Relaxed structures: SiGe

Films of SiGe with (10-10) faces were cut to different thicknesses. Hydrogen caps every broken bond. Indices refer to the conventional cell of the ordered crystal (R-3m). On the cubic axes of the simpler crystal in which Si and Ge aren't told apart, (10-10) is of the type {211}. The in-plane lattice was held at the bulk's, and all atoms relaxed.

The (10-10) surface of SiGe (R-3m), 3.4 Å film, hydrogen-capped, relaxed in PBE (GPAW):
28
Lattice="3.9664 0 0 0 19.4528 0 0 0 18.2041" pbc="T T F"
H 1.983 9.628 6.514
H 1.983 19.362 6.531
H 0.776 3.357 7.18
H 3.191 3.357 7.18
H 0.82 13.088 7.248
H 3.146 13.088 7.248
H 0 16.096 7.638
H 0 6.381 7.794
Si 1.983 0.392 7.957
Ge 1.983 2.797 7.964
Ge 1.983 10.156 7.986
Si 1.983 12.558 8.002
Si 0 19.055 8.991
Ge 0 9.282 9.106
Ge 0 16.655 9.098
Si 0 6.882 9.213
Ge 1.983 3.688 10.24
Si 1.983 6.093 10.247
Si 1.983 13.379 10.202
Ge 1.983 15.782 10.218
H 0 0.103 10.41
H 0 9.841 10.566
H 0.776 3.127 11.024
H 3.191 3.127 11.024
H 0.82 12.849 10.957
H 3.146 12.849 10.957
H 1.983 6.575 11.673
H 1.983 16.309 11.69

The (10-10) surface of SiGe (R-3m), 4.6 Å film, hydrogen-capped, relaxed in PBE (GPAW):
32
Lattice="3.9664 0 0 0 19.4528 0 0 0 19.3492" pbc="T T F"
H 1.983 9.669 6.493
H 1.983 19.3 6.592
H 0.771 3.325 7.147
H 3.196 3.325 7.147
H 0.818 13.119 7.302
H 3.149 13.119 7.302
H 0 16.126 7.646
H 0 6.393 7.734
Ge 1.983 2.784 7.941
Si 1.983 0.376 8.003
Ge 1.983 10.171 7.977
Si 1.983 12.577 8.046
Ge 0 9.293 9.119
Ge 0 16.655 9.119
Si 0 19.069 9.079
Si 0 6.881 9.158
Ge 1.983 3.676 10.23
Si 1.983 6.088 10.191
Ge 1.983 15.767 10.23
Si 1.983 13.353 10.27
Si 0 0.391 11.303
Si 0 12.593 11.346
Ge 0 2.798 11.372
Ge 0 10.184 11.409
H 1.983 6.576 11.615
H 1.983 16.295 11.703
H 1.166 19.302 12.047
H 2.801 19.302 12.047
H 1.212 9.644 12.202
H 2.754 9.644 12.202
H 0 13.121 12.757
H 0 3.299 12.856

The (10-10) surface of SiGe (R-3m), 5.7 Å film, hydrogen-capped, relaxed in PBE (GPAW):
36
Lattice="3.9664 0 0 0 19.4528 0 0 0 20.4943" pbc="T T F"
H 1.983 9.651 6.46
H 1.983 19.297 6.641
H 0.77 3.329 7.168
H 3.196 3.329 7.168
H 0.817 13.105 7.263
H 3.149 13.105 7.263
H 0 16.168 7.615
H 0 6.346 7.773
Ge 1.983 10.157 7.944
Si 1.983 0.385 8.048
Ge 1.983 2.794 7.963
Si 1.983 12.565 8.008
Ge 0 9.288 9.094
Ge 0 16.658 9.103
Si 0 19.078 9.127
Si 0 6.874 9.184
Si 1.983 13.342 10.234
Ge 1.983 15.766 10.239
Ge 1.983 3.687 10.255
Si 1.983 6.111 10.26
Si 0 12.579 11.31
Si 0 0.375 11.368
Ge 0 2.795 11.391
Ge 0 10.165 11.4
Si 1.983 19.068 12.446
Si 1.983 6.888 12.486
Ge 1.983 16.659 12.531
Ge 1.983 9.296 12.551
H 0 13.106 12.721
H 0 3.285 12.879
H 0.817 6.348 13.231
H 3.149 6.348 13.231
H 0.77 16.124 13.327
H 3.196 16.124 13.327
H 1.983 0.155 13.853
H 1.983 9.802 14.034

The (10-10) surface of SiGe (R-3m), 6.9 Å film, hydrogen-capped, relaxed in PBE (GPAW):
40
Lattice="3.9664 0 0 0 19.4528 0 0 0 21.6394" pbc="T T F"
H 1.983 9.665 6.468
H 1.983 19.291 6.631
H 0.769 3.327 7.14
H 3.197 3.327 7.14
H 0.817 13.114 7.3
H 3.149 13.114 7.3
H 0 16.168 7.596
H 0 6.338 7.794
Ge 1.983 2.793 7.936
Si 1.983 0.384 8.036
Ge 1.983 10.159 7.955
Si 1.983 12.565 8.04
Ge 0 9.286 9.101
Ge 0 16.656 9.087
Si 0 19.078 9.115
Si 0 6.872 9.204
Ge 1.983 3.681 10.234
Ge 1.983 15.772 10.231
Si 1.983 6.109 10.281
Si 1.983 13.344 10.268
Si 0 0.375 11.359
Ge 0 2.804 11.405
Ge 0 10.165 11.409
Si 0 12.593 11.371
Si 1.983 19.065 12.435
Si 1.983 6.859 12.524
Ge 1.983 16.651 12.538
Ge 1.983 9.281 12.553
Si 0 6.1 13.603
Si 0 13.372 13.599
Ge 0 3.691 13.703
Ge 0 15.778 13.684
H 1.983 0.146 13.845
H 1.983 9.769 14.043
H 1.166 12.823 14.339
H 2.801 12.823 14.339
H 1.214 3.158 14.5
H 2.752 3.158 14.5
H 0 6.646 15.009
H 0 16.272 15.172
